Trigonal Ba3La4Se9 from first principles

This crystal was modelled from Ba3La4O9 (R3) by replacing O by Se.

Structure relaxed by r2SCAN in our DFT code. Also run on that structure: the hybrid HSE06 (our DFT code). Relaxed separately: PBEsol (our DFT code).

Computing times, on virtual CPUs of a shared AMD EPYC server
Method | k-points | One run
r2SCAN (our DFT code) | 4×4×4 | 1.7 min on 2 CPUs
PBEsol (our DFT code) | 4×4×4 | 2.2 min on 1 CPU
TASK (VASP) | 4×4×4 | not given
r2SCAN+D3(BJ)-ATM (our DFT code) | 4×4×4 | 60 s on 2 CPUs
HSE06 (our DFT code) | 2×2×2 | 62 s on 2 CPUs
LC-ωPBE (our DFT code) | 2×2×2 | 2.6 min on 2 CPUs
One run is the wall time to compute the 16-atom cell from scratch, at fixed geometry with those k-points, plus any analysis of its bands, orbitals and charges, which differs between methods.

Property | r2SCAN | HSE06 | PBEsol
Band gap (eV) | 2.47 | 2.91 | 1.99
Formation energy (eV/atom) | −2.286 | n/a | −1.952
Volume per atom (Å³) | 36.20 | n/a | 34.76
Mean static permittivity | 13.8 | n/a | 14.7
Bulk modulus (GPa) | n/a | n/a | 44
Harmonic-mean electron mass (m_e) | 1.214 | n/a | 1.051

In r2SCAN the gap is nearly direct; the valence edge is mainly Se p; the conduction edge is mainly La d. LC-ωPBE typically makes a semiconductor's gap 4.5 eV too wide. The hybrid LC-ωPBE in our DFT code disagrees on the band gap, giving 7.68 eV.

At 0 K, r2SCAN finds no imaginary vibration at the zone centre, though the machine-learned potential SevenNet-l3i5 finds a vibration that is very soft or unstable.

The crystal is trigonal (R3). Its primitive cell in extended XYZ format, in Å:
16
Lattice="3.8779 6.7167 0 -3.8779 6.7167 0 0 -4.4778 11.1172" pbc="T T T"
Se 0.861 2.332 10.003
Se -2.288 4.805 10.003
Se 1.428 6.296 10.003
Se -1.513 7.148 2.638
Se 3.069 4.453 2.638
Se -1.556 1.832 2.638
Se -2.332 4.964 6.206
Se 1.587 6.254 6.206
Se 0.745 2.215 6.206
Ba 0 0 0.192
Ba 0 8.956 5.096
Ba 0 4.478 3.654
La 0 8.956 0.851
La 0 4.478 8.03
La 0 0 8.39
La 0 0 4.34